Orthorhombic GdPtGe2 from first principles

The starting structure is that of TbPtGe2 (Immm), with Tb replaced by Gd.

VASP relaxed the atoms and the lattice in PBE+U, with PBE PAW potentials (Ge_d, Gd, Pt), a 520 eV cutoff, Gaussian smearing of 0.1 eV, U = 6 eV on Gd f and 6×6×6 k-points along the computed cell's own vectors. The spins are collinear and spin–orbit coupling is left out, so no moment has an orbital part. An atom's moment is the part within a sphere round it, so the atoms' moments needn't add up to the cell's. In a test, a search of spin orders like the one below ended with antiparallel spins for three in four known antiferromagnets, and with parallel ones for seven in eight ferromagnets.

Computing times, on virtual CPUs of a shared Intel Xeon server
Method | k-points | Work | Runs | Total CPU time
PBE+U (VASP) | 6×6×6 | 1 cell of 16 atoms, relaxed | 8 | 45 h
A total includes any relaxation, mostly from another method's geometry, and further runs for band edges, spin states, other properties or references, whose cells and meshes can differ.

The PBE+U formation energy is against the pure elements, each relaxed by the same method, and has no fitted corrections. In a test on known compounds, such values lay typically 0.05 eV per atom from measured enthalpies, and over 0.18 in one case of ten. It doesn't show whether the crystal is stable against other compounds.

The crystal is orthorhombic (Immm). Its 16-atom cell in fractional coordinates:
a, b, c = 4.399, 8.808, 9.614 Å; α, β, γ = 117.27°, 103.23°, 90°
Ge 0.3015 0.6509 0.6031
Ge 0.6985 0.3491 0.3969
Ge 0.6985 0.0479 0.3969
Ge 0.3015 0.9521 0.6031
Ge 0.9257 0.4257 0.8514
Ge 0.0741 0.0741 0.1483
Ge 0.9259 0.9259 0.8517
Ge 0.0743 0.5743 0.1486
Gd 0.2976 0.2976 0.5951
Gd 0.5 0.2624 0
Gd 0.7024 0.7024 0.4049
Gd 0.5 0.7376 0
Pt 0.1487 0.8997 0.2974
Pt 0.8513 0.1003 0.7026
Pt 0.8513 0.6023 0.7026
Pt 0.1487 0.3977 0.2974

Spin moments in μB, in the same order of atoms:
PBE+U: 0.00 0.00 0.00 0.00 −0.01 −0.01 −0.01 −0.01 −6.90 6.92 −6.90 6.92 0.01 0.01 0.01 0.01

Property | Method and value
Net spin moment of the 16-atom cell | PBE+U gives 0.06 μB
Formation energy | PBE+U gives −0.853 eV/atom
Volume | PBE+U gives 20.00 Å³ per atom

In PBE+U the state given has antiparallel spins that cancel, and no gap or one of under 0.1 eV. Its spins started with sizes of 7 μB on Gd. The crystal was first relaxed from a start with parallel spins, and two other patterns of signs were then tried at that geometry. The lower lay 3 meV per atom of Gd below the first state, so it was relaxed in its turn and is the one given. The first had parallel spins, with a net moment of 28.44 μB for this cell. So small a difference leaves the true order open. The relaxation kept the symmetry of the atoms and their starting spins. Any distortions of under 0.02 Å were then averaged out.